Computed properties of Sn3Si3N8 (Pm)

The starting structure is that of Si3N4 (P6_3/m), with 1/2 of the Si replaced by Sn in one ordered arrangement.

VASP relaxed the cell in r2SCAN, with PBE PAW potentials (N, Si, Sn_d), a 520 eV cutoff, Gaussian smearing of 0.02 eV. That geometry also served for the hybrid HSE06@PBE (GPAW). A copy was also relaxed with PBEsol (VASP).

Computing times, on virtual CPUs of a shared AMD EPYC server
Method | k-points | One run
r2SCAN (VASP) | 4×8×4 | not given
PBEsol (VASP) | 4×8×4 | not given
revTPSS (VASP) | 4×8×4 | not given
HSE06@PBE (GPAW) | 2×5×2 | 4.6 min on 4 CPUs
One run is the wall time to compute the 14-atom cell from scratch, at fixed geometry with those k-points, plus any analysis of its bands, orbitals and charges, which differs between methods.

data_Sn3Si3N8
_symmetry_space_group_name_H-M 'Pm'
_symmetry_Int_Tables_number 6
_cell_length_a 8.207
_cell_length_b 3.142
_cell_length_c 8.23
_cell_angle_alpha 90
_cell_angle_beta 118.97
_cell_angle_gamma 90
loop_
_atom_site_label
_atom_site_fract_x
_atom_site_fract_y
_atom_site_fract_z
N1 0.6862 0 0.3241
N2 0.3026 0.5 0.6464
N3 0.2762 0 0.3373
N4 0.3404 0.5 0.9973
N5 0.9701 0.5 0.3041
N6 0.0607 0 0.7239
N7 0.6635 0.5 0.6473
N8 0.707 0 0.001
Si1 0.1764 0.5 0.7632
Si2 0.2148 0.5 0.4061
Si3 0.8398 0 0.2382
Sn1 0.4045 0 0.1715
Sn2 0.7784 0 0.599
Sn3 0.5794 0.5 0.8405

Method | Band gap (eV) | Formation energy (eV/atom) | Volume per atom (Å³) | Harmonic-mean electron mass (m_e)
r2SCAN | 1.94 | −0.447 | 13.26 | 0.309
HSE06@PBE | 2.83 | n/a | n/a | n/a
PBEsol | 1.42 | −0.421 | 13.23 | 0.292

In r2SCAN the gap is nearly direct; the valence edge is mainly N p; the conduction edge is mainly N s and Sn s.

At 0 K, the machine-learned potential PET-OMat-S finds no imaginary vibration in a supercell of 56 atoms.